Relaxed structures: SiO2

One point defect at a time was put into SiO2: O vacancy (site 2 of 2); Si vacancy. The perfect cell has 36 atoms. Its lattice was held, and the atoms relaxed.

A neutral O vacancy (site 2 of 2) in SiO2 (Fddd), 36-atom cell, relaxed in PBEsol (VASP):
{"group": "C2", "cell": {"a": 14.215, "b": 9.483, "c": 10.261, "beta": 133.84}, "sites": [["O", "2a", 0, 0.1457, 0], ["O", "2b", 0, 0.4135, 0.5], ["O", "2b", 0, 0.7632, 0.5], ["O", "4c", 0.0022, 0.4518, 0.2335], ["O", "4c", 0.0904, 0.699, 0.2406], ["O", "4c", 0.0913, 0.2192, 0.7475], ["O", "4c", 0.1598, 0.9622, 0.734], ["O", "4c", 0.1609, 0.8878, 0.4859], ["O", "4c", 0.1618, 0.6402, 0.0137], ["O", "4c", 0.1619, 0.2726, 0.5006], ["O", "4c", 0.1683, 0.955, 0.2424], ["O", "4c", 0.1688, 0.0293, 0.9939], ["O", "4c", 0.2474, 0.2119, 0.248], ["Si", "4c", 0.0149, 0.5754, 0.8946], ["Si", "4c", 0.0169, 0.3426, 0.3701], ["Si", "4c", 0.1443, 0.8315, 0.619], ["Si", "4c", 0.1472, 0.0845, 0.1221], ["Si", "4c", 0.1883, 0.8285, 0.3654], ["Si", "4c", 0.1887, 0.0877, 0.8646]]}

A neutral Si vacancy in SiO2 (Fddd), 36-atom cell, spin-polarized, relaxed in PBEsol (VASP):
{"group": "C2", "cell": {"a": 9.483, "b": 14.802, "c": 8.544, "beta": 123.71}, "sites": [["O", "4c", 0.0107, 0.7876, 0.2269], ["O", "4c", 0.017, 0.4164, 0.1629], ["O", "4c", 0.0212, 0.1719, 0.6379], ["O", "4c", 0.0698, 0.0537, 0.8997], ["O", "4c", 0.0952, 0.5404, 0.4304], ["O", "4c", 0.1354, 0.6663, 0.6762], ["O", "4c", 0.1459, 0.303, 0.6566], ["O", "4c", 0.1489, 0.9282, 0.1613], ["O", "4c", 0.171, 0.2906, 0.0821], ["O", "4c", 0.1882, 0.6667, 0.0193], ["O", "4c", 0.2082, 0.8993, 0.4988], ["O", "4c", 0.2336, 0.0312, 0.7299], ["Si", "2a", 0, 0.3509, 0], ["Si", "2a", 0, 0.9924, 0], ["Si", "2b", 0, 0.6029, 0.5], ["Si", "4c", 0.1613, 0.7295, 0.8466], ["Si", "4c", 0.1636, 0.1043, 0.812], ["Si", "4c", 0.1664, 0.4728, 0.3412], ["Si", "4c", 0.1794, 0.8501, 0.3124]]}
